Tetragonal CrWVO6 from first principles

The starting structure is that of WV2O6 (P4_2/mnm), with half of the V replaced by Cr in one ordered arrangement.

How was it computed?
VASP relaxed the cell in PBEsol, with PBE PAW potentials (O, V_sv, Cr_pv, W_sv), a 520 eV cutoff, Gaussian smearing of 0.1 eV. That geometry also served for r2SCAN (VASP). A copy was also relaxed with the machine-learned potential MACE-MPA-0.

Computing times, on virtual CPUs of a shared server
Method | k-points | One run
PBEsol (VASP) | 6×6×3 | 3.1 min on 8 CPUs
r2SCAN (VASP) | 6×6×3 | 6.1 min on 12 CPUs
MACE-MPA-0 | n/a | under 1 s on 1 CPU
One run is the wall time to compute the 18-atom cell from scratch, at fixed geometry with those k-points, plus any analysis of its bands, orbitals and charges, which differs between methods.

PBEsol often misses the gap of magnetic compounds like this one. Bulk CrWVO6 was computed with parallel spins. At its relaxed geometry under PBEsol, one antiparallel start ends about 50 meV per magnetic atom higher, and no other order was tried. The k-mesh alone can make changes of about 3% in the density of states, so its trend here is hardly resolved.

Where are the atoms?
{"space_group": "P-421m (No. 113)", "abc_angstrom": [4.597, 4.597, 8.738], "angles": [90, 90, 90], "sites": [["O", "4e", 0.3003, 0.1997, 0.2552], ["O", "4e", 0.2937, 0.2063, 0.5863], ["O", "4e", 0.1962, 0.6962, 0.0862], ["V", "2c", 0.5, 0, 0.4242], ["Cr", "2c", 0.5, 0, 0.0862], ["W", "2c", 0, 0.5, 0.2512]]}

What is known of its stability?
At 0 K, MACE-MPA-0 finds no imaginary vibration in a supercell of 72 atoms.

What does the calculation predict?
Formation energy (eV/atom): PBEsol gives −2.222
Spin moment per atom (μB): PBEsol gives 0.54, r2SCAN gives 0.56
Volume per atom (Å³): PBEsol gives 10.26, MACE-MPA-0 gives 11.16
Bulk modulus (GPa): MACE-MPA-0 gives 192

It has no band gap in PBEsol.